Monoclinic Ca3Cu3Ga6SnSi2 from first principles

Ca3Cu3Ga6SnSi2 was built from CaCuGa2Si (Imm2) by replacing 33.3% of the Si by Sn in an ordered pattern.

How was it computed?
VASP relaxed the cell in r2SCAN, with PBE PAW potentials (Si, Ca_sv, Cu, Ga_d, Sn_d), a 500 eV cutoff, Gaussian smearing of 0.1 eV. A copy was also relaxed with the machine-learned potential PET-OMAD-S.

Computing times, on virtual CPUs of a shared Intel Xeon server
Method | k-points | One run
r2SCAN (VASP) | 7×7×4 | not given
r2SCAN (GPAW) | 7×7×4 | 24 min on 8 CPUs
PET-OMAD-S | n/a | under 1 s on 1 CPU
One run is the wall time to compute the 15-atom cell from scratch, at fixed geometry with those k-points, plus any analysis of its bands, orbitals and charges, which differs between methods.

The density of states is a broadened average over interpolated bands, and can be 20% or more from the value at the Fermi level itself.

Where are the atoms?
data_Ca3Cu3Ga6SnSi2
_symmetry_space_group_name_H-M 'C2'
_symmetry_Int_Tables_number 5
_cell_length_a 5.892
_cell_length_b 10.701
_cell_length_c 9.294
_cell_angle_alpha 90
_cell_angle_beta 107.48
_cell_angle_gamma 90
loop_
_atom_site_label
_atom_site_fract_x
_atom_site_fract_y
_atom_site_fract_z
Sn1 0 0.9551 0.5
Si1 0.3294 0.9414 0.1572
Ca1 0.3322 0.3318 0.165
Ca2 0 0.3244 0.5
Cu1 0.1273 0.5788 0.3112
Cu2 0 0.0694 0
Ga1 0.3298 0.7148 0.1648
Ga2 0 0.7072 0.5
Ga3 0.1769 0.087 0.3121
Ga4 0 0.5805 0

What is known of its stability?
At 0 K, PET-OMAD-S finds no imaginary vibration in a supercell of 60 atoms.

What does the calculation predict?
Method | Formation energy (eV/atom) | Volume per atom (Å³) | Bulk modulus (GPa) | Density of states within 0.4 eV of E_F (states/eV per atom)
r2SCAN | −0.383 | 18.63 | n/a | 0.21
PET-OMAD-S | −0.374 | 18.32 | 67 | n/a

It has no band gap in r2SCAN.